Relaxed structures: Li2NbSbO6

One point defect at a time was put into Li2NbSbO6: O vacancy; Sb vacancy. The perfect cell has 40 atoms. Its lattice was held, and the atoms relaxed.

A neutral O vacancy in Li2NbSbO6 (R-3), 40-atom cell, relaxed in PBE (VASP) (doubtful: the cells may differ in a second way, such as a distortion that only some of them made, so their differences needn't come from the stated change):
39
Lattice="0 -5.9986 -4.6174 -5.1949 2.9993 -4.6174 5.1949 2.9993 -4.6174" pbc="T T T"
Li 0 0.004 -10.902
O -1.949 0.071 -10.586
O 1.003 1.684 -10.636
O 0.967 -1.668 -10.471
Sb 0.018 -2.968 -9.258
Sb -2.536 1.497 -9.28
Sb 2.407 1.29 -9.031
O -3.577 -3.177 -8.155
O 1.689 -3.227 -8.235
O 4.512 -1.455 -8.215
O -3.559 0.168 -8.239
O -0.886 1.32 -8.166
O 1.949 3.119 -8.225
O -0.586 -1.424 -8.139
O -0.978 4.691 -8.141
Li 0.044 3.018 -7.697
Li 2.688 -1.703 -7.535
Li -2.684 -1.534 -7.547
Nb -0.229 -0.024 -6.807
O -1.918 -2.984 -5.969
O 1.076 -1.237 -5.972
O 0.93 -4.678 -5.913
O 3.553 -0.169 -5.915
O 0.633 1.542 -5.933
O -4.512 1.556 -5.875
O 3.611 3.121 -5.92
O -1.604 3.208 -5.853
O -1.724 -0.266 -5.807
Li -0.03 -2.926 -5.261
Li 2.555 1.495 -5.286
Li -2.633 1.432 -5.126
O -0.854 -1.718 -3.634
O 1.97 0.045 -3.601
O -1.012 1.664 -3.643
Li -0.019 -0.001 -3.195
Nb 0.036 -2.932 -2.326
Nb -2.555 1.494 -2.303
Nb 2.571 1.451 -2.314
Sb -0.006 0.019 -0.04

A neutral Sb vacancy in Li2NbSbO6 (R-3), 40-atom cell, spin-polarized, relaxed in PBE (VASP) (doubtful: the cells may differ in a second way, such as a distortion that only some of them made, so their differences needn't come from the stated change):
39
Lattice="0 -5.9986 -4.6174 -5.1949 2.9993 -4.6174 5.1949 2.9993 -4.6174" pbc="T T T"
Li -0.02 0.051 -13.452
Nb -0.137 2.825 -11.468
Nb -2.403 -1.436 -11.438
O 0.992 -1.771 -10.42
O -1.95 0.09 -10.415
O 1.01 1.725 -10.415
Sb 0.025 -2.966 -9.106
Sb -2.577 1.486 -9.134
Sb 2.548 1.497 -9.136
O 1.735 -3.216 -8.167
O -3.627 0.078 -8.176
O 1.834 3.093 -8.175
O -3.459 -3.176 -8.137
O 4.454 -1.315 -8.126
O -1.109 4.579 -8.133
O -0.646 -1.484 -7.994
O 1.614 0.191 -8
O -0.993 1.316 -7.975
Li 2.526 -1.511 -7.648
Li -2.559 -1.445 -7.566
Li -0.037 2.996 -7.53
Nb -2.707 -4.278 -6.908
Nb 0.004 0.005 -6.825
O -4.09 1.464 -6.401
O 3.272 2.812 -6.38
O 0.851 -4.643 -6.046
O 1.037 -1.326 -5.764
O -1.657 -0.257 -5.753
O -1.939 -2.981 -5.686
O 3.549 -0.139 -5.662
O 0.58 1.526 -5.73
O -1.599 3.205 -5.69
Li 0.011 -3.098 -5.266
Li -2.529 1.524 -5.282
Li 2.59 1.538 -5.127
O -1.01 -1.577 -3.352
O 1.876 -0.05 -3.379
O -0.945 1.695 -3.362
Li -0.005 0.057 -2.816
